Relaxed structures: Mg2TiIn3S8

In Mg2TiIn3S8, one Mg atom in 4 was replaced by Al, Ca or Bi. All runs used one cell of 28 atoms, in which the atoms and the lattice relaxed.

Mg2TiIn3S8 (R-3m), spin-polarized, relaxed in PBEsol:
{"group": "R-3m", "cell": {"a": 7.558, "c": 18.339}, "sites": [["In", "9d", 0, 0.5, 0.5], ["Mg", "6c", 0, 0, 0.3758], ["S", "6c", 0, 0, 0.2426], ["S", "18h", 0.0278, 0.5139, 0.747], ["Ti", "3a", 0, 0, 0]]}

Mg2TiIn3S8 (R-3m), spin-polarized, relaxed in HSE06:
{"group": "R-3m", "cell": {"a": 7.599, "c": 18.365}, "sites": [["In", "9d", 0, 0.5, 0.5], ["Mg", "6c", 0, 0, 0.3755], ["S", "6c", 0, 0, 0.2417], ["S", "18h", 0.0244, 0.5122, 0.7485], ["Ti", "3a", 0, 0, 0]]}

Mg2TiIn3S8 (R-3m), spin-polarized, relaxed in HSEsol:
{"group": "R-3m", "cell": {"a": 7.542, "c": 18.207}, "sites": [["In", "9d", 0, 0.5, 0.5], ["Mg", "6c", 0, 0, 0.3758], ["S", "6c", 0, 0, 0.2417], ["S", "18h", 0.0249, 0.5125, 0.7484], ["Ti", "3a", 0, 0, 0]]}

Al substituting for Mg in Mg2TiIn3S8 (R-3m), 1 in 4, spin-polarized, relaxed in PBEsol:
28
Lattice="-3.7554 6.5045 0 7.5107 0 0 0 -4.3363 -12.2433" pbc="T T T"
Ti 3.755 2.168 -12.217
Mg 0 0 -11.475
S 0 -2.352 -10.736
S -2.037 1.176 -10.736
S 2.037 1.176 -10.736
S 3.755 -2.168 -10.613
In 1.895 -3.242 -9.177
In 5.616 -3.242 -9.177
In 3.755 -0.02 -9.177
S 2.033 -1.174 -7.595
S 5.478 -1.174 -7.595
S 3.755 2.168 -7.635
S 0 2.347 -7.595
Mg 0 0 -6.926
Ti 3.755 -2.168 -6.167
Al 3.755 2.168 -5.368
S 3.755 -0.073 -4.673
S -1.814 3.289 -4.673
S 1.814 3.289 -4.673
S 0 0 -4.496
In 1.848 -1.067 -3.054
In 5.663 -1.067 -3.054
In 0 2.134 -3.054
S 0 4.336 -1.713
S 1.721 0.994 -1.473
S 5.789 0.994 -1.473
S 3.755 4.517 -1.473
Mg 3.755 2.168 -0.794

Ca substituting for Mg in Mg2TiIn3S8 (R-3m), 1 in 4, spin-polarized, relaxed in PBEsol:
28
Lattice="-3.8093 6.5979 0 7.6186 0 0 0 -4.3986 -12.333" pbc="T T T"
Ti 3.809 2.199 -12.318
Mg 0 0 -11.542
S 0 -2.379 -10.873
S -2.061 1.19 -10.873
S 2.061 1.19 -10.873
S 3.809 -2.199 -10.677
In 1.916 -3.292 -9.294
In 5.702 -3.292 -9.294
In 3.809 -0.014 -9.294
S 3.809 2.199 -8.005
S 2.07 -1.195 -7.665
S 5.549 -1.195 -7.665
S 0 2.39 -7.665
Mg 0 0 -6.939
Ti 0 4.399 -6.158
Ca 3.809 2.199 -5.397
S 3.809 -0.287 -4.623
S -1.656 3.442 -4.623
S 1.656 3.442 -4.623
S 0 0 -4.466
In 0 2.202 -3.036
In -1.903 5.497 -3.036
In 1.903 5.497 -3.036
S 0 4.399 -1.633
S 1.743 1.007 -1.476
S 5.875 1.007 -1.476
S 3.809 4.585 -1.476
Mg 3.809 2.199 -0.796

Bi substituting for Mg in Mg2TiIn3S8 (R-3m), 1 in 4, spin-polarized, relaxed in PBEsol:
28
Lattice="-3.819 6.6146 0 7.6379 0 0 0 -4.4097 -12.3805" pbc="T T T"
Ti 3.819 2.205 -12.341
Mg 0 0 -11.565
S 0 -2.398 -10.901
S -2.077 1.199 -10.901
S 2.077 1.199 -10.901
S 3.819 -2.205 -10.761
In 1.943 -3.288 -9.351
In 5.694 -3.288 -9.351
In 3.819 -0.039 -9.351
S 3.819 2.205 -7.987
S 2.069 -1.195 -7.713
S 5.569 -1.195 -7.713
S 0 2.39 -7.713
Mg 0 0 -6.96
Ti 3.819 -2.205 -6.283
Bi 3.819 2.205 -5.405
S 3.819 -0.35 -4.646
S -1.606 3.483 -4.646
S 1.606 3.483 -4.646
S 0 0 -4.486
In 0 2.185 -3.004
In -1.927 5.522 -3.004
In 1.927 5.522 -3.004
S 0 4.41 -1.621
S 1.751 1.011 -1.482
S 5.887 1.011 -1.482
S 3.819 4.593 -1.482
Mg 3.819 2.205 -0.817

Bi substituting for Mg in Mg2TiIn3S8 (R-3m), 1 in 4, spin-polarized, relaxed in HSE06:
28
Lattice="-3.8279 6.6301 0 7.6558 0 0 0 -4.4201 -12.4816" pbc="T T T"
Ti 3.828 2.21 -12.453
Mg 0 0 -11.68
S 0 -2.375 -10.966
S -2.057 1.188 -10.966
S 2.057 1.188 -10.966
S 3.828 -2.21 -10.836
In 1.948 -3.295 -9.438
In 5.707 -3.295 -9.438
In 3.828 -0.04 -9.438
S 3.828 2.21 -8.121
S 2.064 -1.191 -7.8
S 5.592 -1.191 -7.8
S 0 2.383 -7.8
Mg 0 0 -7.01
Ti 3.828 -2.21 -6.306
Bi 3.828 2.21 -5.518
S 3.828 -0.305 -4.641
S -1.65 3.467 -4.641
S 1.65 3.467 -4.641
S 0 0 -4.51
In 0 2.189 -3.02
In -1.932 5.536 -3.02
In 1.932 5.536 -3.02
S 0 4.42 -1.639
S 1.772 1.023 -1.504
S 5.884 1.023 -1.504
S 3.828 4.584 -1.504
Mg 3.828 2.21 -0.805

Bi substituting for Mg in Mg2TiIn3S8 (R-3m), 1 in 4, spin-polarized, relaxed in HSEsol:
28
Lattice="-3.7981 6.5785 0 7.5962 0 0 0 -4.3857 -12.3778" pbc="T T T"
Ti 3.798 2.193 -12.35
Mg 0 0 -11.578
S 0 -2.361 -10.876
S -2.044 1.18 -10.876
S 2.044 1.18 -10.876
S 3.798 -2.193 -10.746
In 1.934 -3.269 -9.359
In 5.662 -3.269 -9.359
In 3.798 -0.04 -9.359
S 3.798 2.193 -8.054
S 2.05 -1.184 -7.734
S 5.546 -1.184 -7.734
S 0 2.367 -7.734
Mg 0 0 -6.951
Ti 3.798 -2.193 -6.254
Bi 3.798 2.193 -5.47
S 3.798 -0.309 -4.605
S -1.632 3.444 -4.605
S 1.632 3.444 -4.605
S 0 0 -4.47
In 0 2.172 -2.995
In -1.917 5.492 -2.995
In 1.917 5.492 -2.995
S 0 4.386 -1.626
S 1.755 1.013 -1.489
S 5.841 1.013 -1.489
S 3.798 4.552 -1.489
Mg 3.798 2.193 -0.803
